Crystal record: Mg2ZnCd3S2Se4 (P1)

Mg2ZnCd3S2Se4 was built from MgCd2SSe2 (Cmc21) by replacing 25% of the Cd by Zn in an ordered pattern.

How was it computed?
HSE06: hybrid DFT (our DFT code), gave the structure
r2SCAN: meta-GGA DFT (our DFT code), relaxed for itself
r2SCAN+SOC: meta-GGA DFT (our DFT code), at the HSE06 geometry

Computing times, on virtual CPUs of a shared AMD EPYC server
Method | k-points | One run
HSE06 (our DFT code) | 3×3×3 | 1.9 min on 2 CPUs
r2SCAN (our DFT code) | 4×4×4 | 2.8 min on 1 CPU
r2SCAN+SOC (our DFT code) | 4×4×4 | 2.7 min on 4 CPUs
DD-r2SCANH (VASP) | 2×2×2 | not given
One run is the wall time to compute the 12-atom cell from scratch, at fixed geometry with those k-points, plus any analysis of its bands, orbitals and charges, which differs between methods. One run of DD-r2SCANH (VASP) leaves out the run for its permittivity. Semilocal runs correct the energies, forces and stresses of HSE06 (our DFT code) for a coarse k-mesh, and a single run's time leaves them out.

The formation energy's elemental references include the S8 molecule. The HSE06 k-mesh is coarse, which can put its gap about 0.05 eV off.

Where are the atoms?
The crystal is triclinic (P1). Its primitive cell in POSCAR format:
Mg2ZnCd3S2Se4
1.0
6.2744 -3.6072 0.0094
6.288 3.6308 0.0034
0.007 -0.0057 6.8124
Mg S Se Zn Cd
2 2 4 1 3
Direct
0.1591 0.8475 0.9994
0.848 0.153 0.5008
0.1725 0.846 0.6379
0.8467 0.1539 0.1407
0.4873 0.8337 0.1553
0.5114 0.1483 0.6268
0.1669 0.5125 0.1286
0.8145 0.5059 0.6269
0.4864 0.8342 0.5192
0.5127 0.1597 0.0171
0.1666 0.512 0.5192
0.828 0.4933 0.017

What is known of its stability?
At 0 K, HSE06 finds no imaginary vibration at the zone centre. Its HSE06 energy of mixing from MgCd2SSe2 and MgZn2SSe2 in the Cmc21 structure is +3 meV/atom.

What does the calculation predict?
Property | HSE06 | r2SCAN | r2SCAN+SOC
Band gap (eV) | 2.52 | 2.08 | 1.99
Formation energy (eV/atom) | −1.027 | −1.052 | n/a
Volume per atom (Å³) | 25.81 | 25.66 | n/a
Harmonic-mean electron mass (m_e) | n/a | 0.177 | 0.176
Harmonic-mean hole mass (m_e) | n/a | 0.48 | 0.49

In HSE06 the gap is direct. The hybrid DD-r2SCANH in the program VASP disagrees on the band gap, giving 3.16 eV.